Relaxed structures: La3Ir7Pd2

In La3Ir7Pd2, every Ir atom was replaced by Co, Cu or Pt. Each began in the structure of La3Ir7Pd2, and the atoms and the lattice relaxed within its symmetry.

La3Ir7Pd2 (R-3m), relaxed in PBEsol (our DFT code):
{"group": "R-3m", "cell": {"a": 5.325, "c": 26.524}, "sites": [["Ir", "3b", 0, 0, 0.5], ["Ir", "18h", 0.0013, 0.5006, 0.9171], ["La", "3a", 0, 0, 0], ["La", "6c", 0, 0, 0.1403], ["Pd", "6c", 0, 0, 0.333]]}

La3Ir7Pd2 (R-3m), relaxed in SG4 (VASP):
{"group": "R-3m", "cell": {"a": 5.322, "c": 26.485}, "sites": [["Ir", "3b", 0, 0, 0.5], ["Ir", "18h", 0.0013, 0.5007, 0.9172], ["La", "3a", 0, 0, 0], ["La", "6c", 0, 0, 0.1404], ["Pd", "6c", 0, 0, 0.3331]]}

La3Ir7Pd2 (R-3m), relaxed in HSE06 (our DFT code):
{"group": "R-3m", "cell": {"a": 5.335, "c": 26.761}, "sites": [["Ir", "3b", 0, 0, 0.5], ["Ir", "18h", 0.0017, 0.5008, 0.9168], ["La", "3a", 0, 0, 0], ["La", "6c", 0, 0, 0.1398], ["Pd", "6c", 0, 0, 0.3328]]}

La3Co7Pd2 (R-3m), spin-polarized, relaxed in PBEsol (our DFT code):
{"group": "R-3m", "cell": {"a": 5.023, "c": 25.629}, "sites": [["Co", "3b", 0, 0, 0.5], ["Co", "18h", 0.0038, 0.5019, 0.0842], ["La", "3a", 0, 0, 0], ["La", "6c", 0, 0, 0.1389], ["Pd", "6c", 0, 0, 0.3324]]}

La3Co7Pd2 (R-3m), spin-polarized, relaxed in HSE06 (our DFT code) (doubtful):
{"group": "R-3m", "cell": {"a": 5.131, "c": 28.547}, "sites": [["Co", "3b", 0, 0, 0.5], ["Co", "18h", 0.0023, 0.5012, 0.0803], ["La", "3a", 0, 0, 0], ["La", "6c", 0, 0, 0.1381], ["Pd", "6c", 0, 0, 0.3326]]}

La3Cu7Pd2 (R-3m), relaxed in PBEsol (our DFT code):
{"group": "R-3m", "cell": {"a": 5.172, "c": 26.171}, "sites": [["Cu", "3b", 0, 0, 0.5], ["Cu", "18h", 0.0044, 0.5022, 0.0828], ["La", "3a", 0, 0, 0], ["La", "6c", 0, 0, 0.1434], ["Pd", "6c", 0, 0, 0.3323]]}

La3Cu7Pd2 (R-3m), relaxed in HSE06 (our DFT code):
{"group": "R-3m", "cell": {"a": 5.264, "c": 26.895}, "sites": [["Cu", "3b", 0, 0, 0.5], ["Cu", "18h", 0.0058, 0.5029, 0.0823], ["La", "3a", 0, 0, 0], ["La", "6c", 0, 0, 0.1446], ["Pd", "6c", 0, 0, 0.3321]]}

La3Pt7Pd2 (R-3m), relaxed in PBEsol (our DFT code):
{"group": "R-3m", "cell": {"a": 5.409, "c": 26.685}, "sites": [["La", "3a", 0, 0, 0], ["La", "6c", 0, 0, 0.1392], ["Pd", "6c", 0, 0, 0.3328], ["Pt", "3b", 0, 0, 0.5], ["Pt", "18h", 0.0026, 0.5013, 0.9159]]}

La3Pt7Pd2 (R-3m), relaxed in SG4 (VASP):
{"group": "R-3m", "cell": {"a": 5.403, "c": 26.627}, "sites": [["La", "3a", 0, 0, 0], ["La", "6c", 0, 0, 0.1394], ["Pd", "6c", 0, 0, 0.3328], ["Pt", "3b", 0, 0, 0.5], ["Pt", "18h", 0.0027, 0.5013, 0.9159]]}

La3Pt7Pd2 (R-3m), relaxed in HSE06 (our DFT code):
{"group": "R-3m", "cell": {"a": 5.434, "c": 27.049}, "sites": [["La", "3a", 0, 0, 0], ["La", "6c", 0, 0, 0.1387], ["Pd", "6c", 0, 0, 0.3326], ["Pt", "3b", 0, 0, 0.5], ["Pt", "18h", 0.0023, 0.5012, 0.9155]]}

La3Co7Pd2 (R-3m), held on the lattice of La3Ir7Pd2, spin-polarized, relaxed in r2SCAN (our DFT code):
{"group": "R-3m", "cell": {"a": 5.361, "c": 26.779}, "sites": [["Co", "3b", 0, 0, 0.5], ["Co", "18h", 0.0302, 0.5151, 0.0833], ["La", "3a", 0, 0, 0], ["La", "6c", 0, 0, 0.1402], ["Pd", "6c", 0, 0, 0.3271]]}

La3Co7Pd2 (R-3m), held on the lattice of La3Ir7Pd2, spin-polarized, relaxed in PBEsol (our DFT code):
{"group": "R-3m", "cell": {"a": 5.325, "c": 26.524}, "sites": [["Co", "3b", 0, 0, 0.5], ["Co", "18h", 0.0251, 0.5126, 0.0832], ["La", "3a", 0, 0, 0], ["La", "6c", 0, 0, 0.1389], ["Pd", "6c", 0, 0, 0.3289]]}
